Relaxed structures: ZrMoO5

Biaxial strain was applied to ZrMoO5 in the (010) plane. Positive strain is tensile. Indices refer to the conventional cell of the ordered crystal (Pm). The atoms and the rest of the lattice relaxed, so that the only stress is the imposed one.

ZrMoO5 (Pm), -2% biaxial strain in the (010) plane, relaxed in PBEsol (VASP):
{"group": "Pm", "cell": {"a": 3.844, "b": 3.773, "c": 6.347, "beta": 97.59}, "sites": [["Mo", "1a", 0.2626, 0, 0.2205], ["O", "1a", 0.2564, 0, 0.9093], ["O", "1a", 0.374, 0, 0.4975], ["O", "1a", 0.7914, 0, 0.1669], ["O", "1b", 0.3033, 0.5, 0.2085], ["O", "1b", 0.7919, 0.5, 0.7106], ["Zr", "1a", 0.7203, 0, 0.7868]]}

ZrMoO5 (Pm), -1% biaxial strain in the (010) plane, relaxed in PBEsol (VASP):
{"group": "Pm", "cell": {"a": 3.883, "b": 3.769, "c": 6.412, "beta": 97.59}, "sites": [["Mo", "1a", 0.2616, 0, 0.2195], ["O", "1a", 0.2545, 0, 0.9099], ["O", "1a", 0.3814, 0, 0.4939], ["O", "1a", 0.7939, 0, 0.1667], ["O", "1b", 0.3035, 0.5, 0.2069], ["O", "1b", 0.789, 0.5, 0.7143], ["Zr", "1a", 0.716, 0, 0.7888]]}

ZrMoO5 (Pm), +1% biaxial strain in the (010) plane, relaxed in PBEsol (VASP):
{"group": "Pm", "cell": {"a": 3.961, "b": 3.756, "c": 6.541, "beta": 97.59}, "sites": [["Mo", "1a", 0.2606, 0, 0.2184], ["O", "1a", 0.2526, 0, 0.9113], ["O", "1a", 0.388, 0, 0.4877], ["O", "1a", 0.8009, 0, 0.166], ["O", "1b", 0.3079, 0.5, 0.204], ["O", "1b", 0.782, 0.5, 0.7197], ["Zr", "1a", 0.7079, 0, 0.7929]]}

ZrMoO5 (Pm), +2% biaxial strain in the (010) plane, relaxed in PBEsol (VASP):
{"group": "Pm", "cell": {"a": 4.0, "b": 3.747, "c": 6.606, "beta": 97.59}, "sites": [["Mo", "1a", 0.2603, 0, 0.2181], ["O", "1a", 0.2526, 0, 0.912], ["O", "1a", 0.3883, 0, 0.4848], ["O", "1a", 0.8049, 0, 0.1654], ["O", "1b", 0.3116, 0.5, 0.2026], ["O", "1b", 0.7779, 0.5, 0.7218], ["Zr", "1a", 0.7044, 0, 0.7954]]}

ZrMoO5 (Pm), +2% biaxial strain in the (010) plane, other dimensions held, relaxed in PBEsol (VASP):
{"group": "Pm", "cell": {"a": 4.0, "b": 3.763, "c": 6.606, "beta": 97.59}, "sites": [["Mo", "1a", 0.2608, 0, 0.2175], ["O", "1a", 0.2531, 0, 0.9118], ["O", "1a", 0.3908, 0, 0.4841], ["O", "1a", 0.805, 0, 0.1651], ["O", "1b", 0.3084, 0.5, 0.2027], ["O", "1b", 0.7771, 0.5, 0.7237], ["Zr", "1a", 0.7049, 0, 0.795]]}
